SbAsTa2O8 (P1)

This crystal was modelled from AsTaO4 (Pc) by replacing 50% of the As by Sb in an ordered pattern.

The geometry is from PBEsol (VASP, 520 eV cutoff). Single-point runs followed with the hybrid HSE06@PBE (GPAW). Values from the machine-learned potential MACE-MPA-0 follow a separate relaxation.

Computing times, on virtual CPUs of a shared Intel Xeon server
Method | k-points | One run
PBEsol (VASP) | 5×5×5 | not given
MS2 (GPAW) | 5×5×5 | 7.1 min on 8 CPUs
HSE06@PBE (GPAW) | 3×3×3 | 3.5 min on 4 CPUs
MACE-MPA-0 | n/a | under 1 s on 1 CPU
One run is the wall time to compute the 12-atom cell from scratch, at fixed geometry with those k-points, plus any analysis of its bands, orbitals and charges, which differs between methods.

data_SbAsTa2O8
_symmetry_space_group_name_H-M 'P1'
_symmetry_Int_Tables_number 1
_cell_length_a 5.166
_cell_length_b 5.531
_cell_length_c 5.532
_cell_angle_alpha 90.96
_cell_angle_beta 90.4
_cell_angle_gamma 98.93
loop_
_atom_site_label
_atom_site_fract_x
_atom_site_fract_y
_atom_site_fract_z
O1 0.194 0.8452 0.1376
O2 0.3467 0.7775 0.6037
O3 0.7282 0.7108 0.3883
O4 0.758 0.6086 0.9138
O5 0.2363 0.3515 0.8835
O6 0.3148 0.2696 0.4078
O7 0.7264 0.2164 0.5901
O8 0.7245 0.0995 0.0796
Sb1 0.9745 0.0406 0.8063
As1 0.9494 0.5676 0.1883
Ta1 0.4961 0.4865 0.6652
Ta2 0.4948 0.9964 0.3358

At 0 K, PBEsol finds no imaginary vibration at the zone centre. Its PBEsol energy of mixing from AsTaO4 and SbTaO4 in the Pc structure is +3 meV/atom.

Property | PBEsol | HSE06@PBE | MACE-MPA-0
Band gap (eV) | 2.35 | 3.76 | n/a
Formation energy (eV/atom) | −2.216 | n/a | −2.310
Volume per atom (Å³) | 13.01 | n/a | 13.77
Mean static permittivity | 22.8 | n/a | n/a
Bulk modulus (GPa) | 80 | n/a | 77

In PBEsol the gap is indirect; the valence edge is mainly O p; the conduction edge is mainly Ta d.